Relaxed structures: HgZnSTe

In HgZnSTe, every Zn atom was replaced by Cd or Pb. Each began in the structure of HgZnSTe, and the atoms and the lattice relaxed within its symmetry.

HgZnSTe (R3m), relaxed in LDA (VASP):
{"group": "R3m", "cell": {"a": 4.192, "c": 20.344}, "sites": [["Hg", "3a", 0, 0, 0.9938], ["S", "3a", 0, 0, 0.6193], ["Te", "3a", 0, 0, 0.1297], ["Zn", "3a", 0, 0, 0.5072]]}

HgCdSTe (R3m), relaxed in LDA (VASP):
{"group": "R3m", "cell": {"a": 4.331, "c": 21.261}, "sites": [["Cd", "3a", 0, 0, 0.5086], ["Hg", "3a", 0, 0, 0.9926], ["S", "3a", 0, 0, 0.6255], ["Te", "3a", 0, 0, 0.1234]]}

HgPbSTe (R3m), unstable to distortion according to a learned potential, relaxed in LDA (VASP):
{"group": "R3m", "cell": {"a": 4.223, "c": 25.261}, "sites": [["Hg", "3a", 0, 0, 0.0062], ["Pb", "3a", 0, 0, 0.4893], ["S", "3a", 0, 0, 0.3639], ["Te", "3a", 0, 0, 0.8906]]}

HgCdSTe (R3m), held on the lattice of HgZnSTe, relaxed in LDA (VASP):
{"group": "R3m", "cell": {"a": 4.193, "c": 20.341}, "sites": [["Cd", "3a", 0, 0, 0.491], ["Hg", "3a", 0, 0, 0.0097], ["S", "3a", 0, 0, 0.3723], ["Te", "3a", 0, 0, 0.877]]}
